Mg4Zn2S3Se3 (P3m1)

This crystal was modelled from Cd4Zn2S3Se3 (P3m1; itself made from CdSe by substitution) by replacing Cd by Mg.

How was it computed?
Structure relaxed by PBEsol in our DFT code. Also run on that structure: the hybrid HSE06 (VASP). Relaxed separately: the machine-learned potential MACE-MPA-0.

Computing times, on virtual CPUs of a shared AMD EPYC server
Method | k-points | One run
PBEsol (our DFT code) | 7×7×1 | 26 s on 1 CPU
r2SCAN (our DFT code) | 7×7×1 | 19 s on 1 CPU
MGGAC (VASP) | 7×7×1 | not given
CAM-B3LYP (VASP) | 4×4×1 | not given
HSE06 (VASP) | 4×4×1 | not given
HSE06+BSE (VASP) | 9×9×2 | not given
MACE-MPA-0 | n/a | under 1 s on 1 CPU
One run is the wall time to compute the 12-atom cell from scratch, at fixed geometry with those k-points, plus any analysis of its bands, orbitals and charges, which differs between methods. The time of a method with +BSE in its name includes its semilocal bands and screening, but not the run whose gap it borrows.

The formation energy's elemental references include the S8 molecule.

Where are the atoms?
The crystal is trigonal (P3m1). Its primitive cell in POSCAR format:
Mg4Zn2S3Se3
1.0
4.0257 0 0
-2.0129 3.4864 0
0 0 19.7441
S Zn Se Mg
3 2 3 4
Direct
0 0 0.6296
0 0 0.9556
0.6667 0.3333 0.7917
0 0 0.5121
0.6667 0.3333 0.9887
0 0 0.2909
0.6667 0.3333 0.1125
0.6667 0.3333 0.4708
0 0 0.1607
0.6667 0.3333 0.34
0.6667 0.3333 0.6678
0 0 0.8312

What is known of its stability?
At 0 K, PBEsol finds no imaginary vibration at the zone centre.

What does the calculation predict?
Property | Method and value
Band gap (eV) | PBEsol gives 1.97, HSE06 gives 3.20
Formation energy (eV/atom) | PBEsol gives −1.106, MACE-MPA-0 gives −1.131
Volume per atom (Å³) | PBEsol gives 23.09, MACE-MPA-0 gives 24.09
Mean static permittivity | PBEsol gives 8.1
Bulk modulus (GPa) | PBEsol gives 57, MACE-MPA-0 gives 53
Harmonic-mean electron mass (m_e) | PBEsol gives 0.183

In PBEsol the gap is direct; the valence edge is mainly Se p; the conduction edge is mainly Zn s and Mg s. CAM-B3LYP typically makes a semiconductor's gap 2.5 eV too wide. The hybrid CAM-B3LYP in the program VASP disagrees on the band gap, giving 5.96 eV. Excitons were added by the Bethe-Salpeter equation (HSE06+BSE, in VASP), on r2SCAN bands moved rigidly to the gap of HSE06. The equation's k-mesh and limited bands can put its refractive index 5% off, or 10% near the absorption edge. HSE06's gap is often 1 to 3 eV too narrow in a wide-gap crystal, and about 1 eV in a thin film, which puts the excitons too low by as much, and an index up to 15% too high. In HSE06+BSE, the mean refractive index at 589 nm is 2.40.